Relaxed structures: Fe3Pt

The outermost plane of Fe on both faces of a (100) film of Fe3Pt was replaced by Mn or Mo. The film has 32 atoms in its cell. They relaxed, at the in-plane lattice that an earlier step gave it.

A (100) film of Fe3Pt, about 7 Å thick, spin-polarized, relaxed in PBEsol:
32
Lattice="14.8437 0 0 0 3.6587 0 0 0 18.488" pbc="T T F"
Pt 1.913 1.829 6.447
Pt 12.931 1.829 6.447
Fe 7.422 0 6.538
Fe 0 0 6.555
Fe 3.741 0 6.646
Fe 11.102 0 6.646
Fe 5.748 1.829 6.589
Fe 9.095 1.829 6.589
Fe 0 1.829 8.208
Fe 1.854 0 8.255
Fe 12.989 0 8.255
Fe 3.73 1.829 8.333
Fe 11.114 1.829 8.333
Pt 5.596 0 8.404
Pt 9.248 0 8.404
Fe 7.422 1.829 8.455
Fe 0 0 10.033
Pt 1.826 1.829 10.084
Pt 13.018 1.829 10.084
Fe 3.692 0 10.155
Fe 11.151 0 10.155
Fe 5.568 1.829 10.233
Fe 9.276 1.829 10.233
Fe 7.422 0 10.28
Fe 3.68 1.829 11.842
Fe 11.163 1.829 11.842
Fe 1.674 0 11.899
Fe 13.17 0 11.899
Fe 0 1.829 11.95
Fe 7.422 1.829 11.933
Pt 5.509 0 12.041
Pt 9.334 0 12.041

A (100) film of Fe3Pt, about 7 Å thick, spin-polarized, relaxed in r2SCAN:
32
Lattice="14.8437 0 0 0 3.6587 0 0 0 18.488" pbc="T T F"
Fe 0 0 6.078
Fe 7.422 0 6.289
Pt 1.833 1.829 6.393
Pt 13.01 1.829 6.393
Fe 5.698 1.829 6.456
Fe 9.146 1.829 6.456
Fe 3.626 0 6.559
Fe 11.217 0 6.559
Fe 0 1.829 8.212
Fe 1.704 0 8.264
Pt 5.6 0 8.309
Pt 9.243 0 8.309
Fe 13.14 0 8.264
Fe 3.68 1.829 8.338
Fe 7.422 1.829 8.267
Fe 11.163 1.829 8.338
Fe 0 0 10.221
Fe 3.742 0 10.15
Fe 11.102 0 10.15
Pt 1.822 1.829 10.179
Fe 5.718 1.829 10.224
Fe 9.126 1.829 10.224
Pt 13.022 1.829 10.179
Fe 7.422 0 10.276
Fe 3.795 1.829 11.929
Fe 11.048 1.829 11.929
Fe 1.724 0 12.032
Fe 13.12 0 12.032
Pt 5.588 0 12.095
Pt 9.255 0 12.095
Fe 0 1.829 12.199
Fe 7.422 1.829 12.41

A (100) film of Fe3Pt, about 7 Å thick, with Mn for the outermost Fe, spin-polarized, relaxed in PBEsol:
32
Lattice="14.8437 0 0 0 3.6587 0 0 0 18.5951" pbc="T T F"
Mn 7.422 0 6.274
Mn 0 0 6.361
Mn 5.329 1.829 6.373
Mn 9.515 1.829 6.373
Mn 3.331 0 6.735
Mn 11.513 0 6.735
Pt 1.656 1.829 6.736
Pt 13.187 1.829 6.736
Fe 7.422 1.829 8.031
Pt 5.537 0 8.115
Pt 9.307 0 8.115
Fe 3.599 1.829 8.515
Fe 11.245 1.829 8.515
Fe 1.623 0 8.66
Fe 13.221 0 8.66
Fe 0 1.829 8.655
Fe 7.422 0 9.94
Fe 5.799 1.829 9.935
Fe 9.045 1.829 9.935
Fe 3.823 0 10.081
Fe 11.02 0 10.081
Pt 1.885 1.829 10.48
Pt 12.958 1.829 10.48
Fe 0 0 10.564
Pt 5.765 0 11.859
Pt 9.078 0 11.859
Mn 4.091 1.829 11.86
Mn 10.753 1.829 11.86
Mn 2.093 0 12.222
Mn 12.751 0 12.222
Mn 7.422 1.829 12.234
Mn 0 1.829 12.321

A (100) film of Fe3Pt, about 7 Å thick, with Mo for the outermost Fe, spin-polarized, relaxed in PBEsol:
32
Lattice="14.8437 0 0 0 3.6587 0 0 0 18.5951" pbc="T T F"
Mo 3.868 0 6.527
Mo 7.422 0 6.519
Mo 10.976 0 6.527
Pt 1.939 1.829 6.493
Mo 5.641 1.829 6.458
Mo 9.203 1.829 6.458
Pt 12.904 1.829 6.493
Mo 0 0 6.566
Fe 0 1.829 8.17
Fe 1.841 0 8.27
Fe 13.002 0 8.27
Fe 3.73 1.829 8.389
Fe 11.114 1.829 8.389
Pt 5.606 0 8.537
Pt 9.237 0 8.537
Fe 7.422 1.829 8.588
Fe 0 0 10.007
Pt 1.815 1.829 10.059
Pt 13.028 1.829 10.059
Fe 3.692 0 10.206
Fe 11.152 0 10.206
Fe 5.581 1.829 10.325
Fe 9.263 1.829 10.325
Fe 7.422 0 10.425
Mo 7.422 1.829 12.03
Mo 1.781 0 12.137
Pt 5.483 0 12.102
Pt 9.361 0 12.102
Mo 13.062 0 12.137
Mo 0 1.829 12.076
Mo 3.554 1.829 12.068
Mo 11.289 1.829 12.068

A (100) film of Fe3Pt, about 7 Å thick, with Mo for the outermost Fe, spin-polarized, relaxed in r2SCAN (doubtful):
32
Lattice="14.8437 0 0 0 3.6587 0 0 0 18.5951" pbc="T T F"
Mo 0 0 6.297
Mo 7.422 0 6.338
Mo 3.904 0 6.367
Mo 10.939 0 6.367
Pt 1.947 1.829 6.366
Mo 5.649 1.829 6.37
Mo 9.195 1.829 6.37
Pt 12.896 1.829 6.366
Fe 0 1.829 8.148
Fe 1.769 0 8.227
Fe 13.074 0 8.227
Fe 3.702 1.829 8.348
Fe 11.142 1.829 8.348
Pt 5.602 0 8.483
Pt 9.242 0 8.483
Fe 7.422 1.829 8.491
Fe 0 0 10.104
Pt 1.82 1.829 10.112
Pt 13.024 1.829 10.112
Fe 3.72 0 10.248
Fe 11.123 0 10.248
Fe 7.422 0 10.447
Fe 5.652 1.829 10.369
Fe 9.191 1.829 10.369
Mo 1.773 0 12.225
Pt 5.475 0 12.229
Pt 9.369 0 12.229
Mo 13.071 0 12.225
Mo 3.517 1.829 12.228
Mo 11.326 1.829 12.228
Mo 0 1.829 12.257
Mo 7.422 1.829 12.298
